Li2PbSn (P4/mmm)

The starting structure is that of MgPb (Pmma), with half of the Pb replaced by Sn and Mg replaced by Li in one ordered arrangement.

How was it computed?
PBE: plane-wave DFT (GPAW), gave the structure
MACE-MPA-0: machine-learned potential, relaxed for itself

Computing times, on virtual CPUs of a shared server
Method | k-points | One run
PBE (GPAW) | 10×7×7 | 39 s on 2 CPUs
r2SCAN (VASP) | 10×7×7 | not given
MACE-MPA-0 | n/a | under 1 s on 1 CPU
One run is the wall time to compute the 4-atom cell from scratch, at fixed geometry with those k-points, plus any analysis of its bands, orbitals and charges, which differs between methods.

A machine-learned potential finds that this structure, once disturbed, distorts and gains at least 5 meV per atom. The density of states is a broadened average over interpolated bands, and can be 20% or more from the value at the Fermi level itself. The k-mesh alone can make changes of about 3% in the density of states, so its trend here is hardly resolved. A review of the runs doubts the density of states from PBE (GPAW) and r2SCAN (VASP), as the k-mesh, or the interpolation on it, may be too coarse.

Where are the atoms?
The crystal is tetragonal (P4/mmm). Its primitive cell in extended XYZ format, in Å:
4
Lattice="0 3.5 0 3.5113 0 3.5113 3.5113 0 -3.5113" pbc="T T T"
Li 0.878 1.75 -0.878
Li 4.389 1.75 -0.878
Sn 2.633 0 -2.633
Pb 2.633 0 0.878

What does the calculation predict?
Formation energy (eV/atom): PBE gives −0.304, MACE-MPA-0 gives −0.294
Volume per atom (Å³): PBE gives 21.58, MACE-MPA-0 gives 21.84
Bulk modulus (GPa): MACE-MPA-0 gives 31
Density of states at E_F (states/eV per atom): PBE gives 0.40
Shear modulus (GPa): MACE-MPA-0 gives 14
Debye temperature from elasticity (K): MACE-MPA-0 gives 176
Highest phonon at Γ (cm⁻¹): PBE gives 279, MACE-MPA-0 gives 271

It has no band gap in PBE, and the states at the Fermi level are mainly Sn p and Pb p. With 13×10×10 k-points in place of 10×7×7, PBE gives a density of states at E_F of 0.33 states/eV per atom.

What is known of its stability?
At 0 K, PBE finds no imaginary vibration at the zone centre, though MACE-MPA-0 finds a vibration that is very soft or unstable.